Relaxed structures: AlB2P2As

Biaxial strain was applied to AlB2P2As in the (001) plane. Positive strain is tensile. Indices refer to the conventional cell of the ordered crystal (I-4m2). The atoms and the rest of the lattice relaxed, so that the only stress is the imposed one.

AlB2P2As (I-4m2), relaxed in AM05 (ABINIT):
{"group": "I-4m2", "cell": {"a": 3.438, "c": 15.221}, "sites": [["Al", "2a", 0, 0, 0], ["As", "2d", 0, 0.5, 0.75], ["B", "4e", 0, 0, 0.3284], ["P", "4f", 0, 0.5, 0.1016]]}

AlB2P2As (I-4m2), relaxed in r2SCAN-L (VASP):
{"group": "I-4m2", "cell": {"a": 3.453, "c": 15.197}, "sites": [["Al", "2a", 0, 0, 0], ["As", "2d", 0, 0.5, 0.75], ["B", "4e", 0, 0, 0.329], ["P", "4f", 0, 0.5, 0.1001]]}

AlB2P2As (I-4m2), relaxed in SCAN (GPAW):
{"group": "I-4m2", "cell": {"a": 3.446, "c": 15.2}, "sites": [["Al", "2a", 0, 0, 0], ["As", "2d", 0, 0.5, 0.75], ["B", "4e", 0, 0, 0.3287], ["P", "4f", 0, 0.5, 0.1006]]}

AlB2P2As (I-4m2), -1% biaxial strain in the (001) plane, relaxed in r2SCAN (VASP):
{"group": "I-4m2", "cell": {"a": 3.416, "c": 15.296}, "sites": [["Al", "2a", 0, 0, 0], ["As", "2d", 0, 0.5, 0.75], ["B", "4e", 0, 0, 0.3288], ["P", "4f", 0, 0.5, 0.1007]]}

AlB2P2As (I-4m2), -1% biaxial strain in the (001) plane, relaxed in PBEsol (Quantum ESPRESSO):
{"group": "I-4m2", "cell": {"a": 3.404, "c": 15.297}, "sites": [["Al", "2a", 0, 0, 0], ["As", "2d", 0, 0.5, 0.75], ["B", "4e", 0, 0, 0.3289], ["P", "4f", 0, 0.5, 0.1014]]}

AlB2P2As (I-4m2), -1% biaxial strain in the (001) plane, relaxed in AM05 (ABINIT):
{"group": "I-4m2", "cell": {"a": 3.403, "c": 15.31}, "sites": [["Al", "2a", 0, 0, 0], ["As", "2d", 0, 0.5, 0.75], ["B", "4e", 0, 0, 0.3284], ["P", "4f", 0, 0.5, 0.1018]]}

AlB2P2As (I-4m2), -1% biaxial strain in the (001) plane, relaxed in r2SCAN-L (VASP):
{"group": "I-4m2", "cell": {"a": 3.419, "c": 15.284}, "sites": [["Al", "2a", 0, 0, 0], ["As", "2d", 0, 0.5, 0.75], ["B", "4e", 0, 0, 0.329], ["P", "4f", 0, 0.5, 0.1003]]}

AlB2P2As (I-4m2), -1% biaxial strain in the (001) plane, relaxed in SCAN (GPAW):
{"group": "I-4m2", "cell": {"a": 3.412, "c": 15.284}, "sites": [["Al", "2a", 0, 0, 0], ["As", "2d", 0, 0.5, 0.75], ["B", "4e", 0, 0, 0.3287], ["P", "4f", 0, 0.5, 0.1008]]}

AlB2P2As (I-4m2), +1% biaxial strain in the (001) plane, relaxed in r2SCAN (VASP):
{"group": "I-4m2", "cell": {"a": 3.485, "c": 15.129}, "sites": [["Al", "2a", 0, 0, 0], ["As", "2d", 0, 0.5, 0.75], ["B", "4e", 0, 0, 0.3288], ["P", "4f", 0, 0.5, 0.1002]]}

AlB2P2As (I-4m2), +1% biaxial strain in the (001) plane, relaxed in PBEsol (Quantum ESPRESSO):
{"group": "I-4m2", "cell": {"a": 3.472, "c": 15.115}, "sites": [["Al", "2a", 0, 0, 0], ["As", "2d", 0, 0.5, 0.75], ["B", "4e", 0, 0, 0.3288], ["P", "4f", 0, 0.5, 0.101]]}

AlB2P2As (I-4m2), +1% biaxial strain in the (001) plane, relaxed in AM05 (ABINIT):
{"group": "I-4m2", "cell": {"a": 3.472, "c": 15.131}, "sites": [["Al", "2a", 0, 0, 0], ["As", "2d", 0, 0.5, 0.75], ["B", "4e", 0, 0, 0.3284], ["P", "4f", 0, 0.5, 0.1014]]}

AlB2P2As (I-4m2), +1% biaxial strain in the (001) plane, relaxed in r2SCAN-L (VASP):
{"group": "I-4m2", "cell": {"a": 3.488, "c": 15.109}, "sites": [["Al", "2a", 0, 0, 0], ["As", "2d", 0, 0.5, 0.75], ["B", "4e", 0, 0, 0.329], ["P", "4f", 0, 0.5, 0.0999]]}

AlB2P2As (I-4m2), +1% biaxial strain in the (001) plane, relaxed in SCAN (GPAW):
{"group": "I-4m2", "cell": {"a": 3.481, "c": 15.115}, "sites": [["Al", "2a", 0, 0, 0], ["As", "2d", 0, 0.5, 0.75], ["B", "4e", 0, 0, 0.3287], ["P", "4f", 0, 0.5, 0.1004]]}

AlB2P2As (I-4m2), +2% biaxial strain in the (001) plane, relaxed in r2SCAN (VASP):
{"group": "I-4m2", "cell": {"a": 3.52, "c": 15.044}, "sites": [["Al", "2a", 0, 0, 0], ["As", "2d", 0, 0.5, 0.75], ["B", "4e", 0, 0, 0.3288], ["P", "4f", 0, 0.5, 0.1]]}

AlB2P2As (I-4m2), +2% biaxial strain in the (001) plane, relaxed in PBEsol (Quantum ESPRESSO):
{"group": "I-4m2", "cell": {"a": 3.507, "c": 15.022}, "sites": [["Al", "2a", 0, 0, 0], ["As", "2d", 0, 0.5, 0.75], ["B", "4e", 0, 0, 0.3288], ["P", "4f", 0, 0.5, 0.1008]]}

AlB2P2As (I-4m2), +2% biaxial strain in the (001) plane, relaxed in AM05 (ABINIT):
{"group": "I-4m2", "cell": {"a": 3.506, "c": 15.04}, "sites": [["Al", "2a", 0, 0, 0], ["As", "2d", 0, 0.5, 0.75], ["B", "4e", 0, 0, 0.3284], ["P", "4f", 0, 0.5, 0.1012]]}

AlB2P2As (I-4m2), +2% biaxial strain in the (001) plane, relaxed in r2SCAN-L (VASP):
{"group": "I-4m2", "cell": {"a": 3.522, "c": 15.02}, "sites": [["Al", "2a", 0, 0, 0], ["As", "2d", 0, 0.5, 0.75], ["B", "4e", 0, 0, 0.329], ["P", "4f", 0, 0.5, 0.0996]]}

AlB2P2As (I-4m2), +2% biaxial strain in the (001) plane, relaxed in SCAN (GPAW):
{"group": "I-4m2", "cell": {"a": 3.515, "c": 15.029}, "sites": [["Al", "2a", 0, 0, 0], ["As", "2d", 0, 0.5, 0.75], ["B", "4e", 0, 0, 0.3287], ["P", "4f", 0, 0.5, 0.1002]]}

AlB2P2As (I-4m2), +2% biaxial strain in the (001) plane, other dimensions held, relaxed in r2SCAN (VASP):
{"group": "I-4m2", "cell": {"a": 3.52, "c": 15.214}, "sites": [["Al", "2a", 0, 0, 0], ["As", "2d", 0, 0.5, 0.75], ["B", "4e", 0, 0, 0.3288], ["P", "4f", 0, 0.5, 0.1]]}

AlB2P2As (I-4m2), +2% biaxial strain in the (001) plane, other dimensions held, relaxed in PBEsol (Quantum ESPRESSO):
{"group": "I-4m2", "cell": {"a": 3.507, "c": 15.207}, "sites": [["Al", "2a", 0, 0, 0], ["As", "2d", 0, 0.5, 0.75], ["B", "4e", 0, 0, 0.3288], ["P", "4f", 0, 0.5, 0.1008]]}

AlB2P2As (I-4m2), +2% biaxial strain in the (001) plane, other dimensions held, relaxed in AM05 (ABINIT):
{"group": "I-4m2", "cell": {"a": 3.506, "c": 15.221}, "sites": [["Al", "2a", 0, 0, 0], ["As", "2d", 0, 0.5, 0.75], ["B", "4e", 0, 0, 0.3284], ["P", "4f", 0, 0.5, 0.1012]]}

AlB2P2As (I-4m2), +2% biaxial strain in the (001) plane, other dimensions held, relaxed in r2SCAN-L (VASP):
{"group": "I-4m2", "cell": {"a": 3.522, "c": 15.197}, "sites": [["Al", "2a", 0, 0, 0], ["As", "2d", 0, 0.5, 0.75], ["B", "4e", 0, 0, 0.329], ["P", "4f", 0, 0.5, 0.0996]]}

AlB2P2As (I-4m2), +2% biaxial strain in the (001) plane, other dimensions held, relaxed in SCAN (GPAW):
{"group": "I-4m2", "cell": {"a": 3.515, "c": 15.2}, "sites": [["Al", "2a", 0, 0, 0], ["As", "2d", 0, 0.5, 0.75], ["B", "4e", 0, 0, 0.3287], ["P", "4f", 0, 0.5, 0.1002]]}
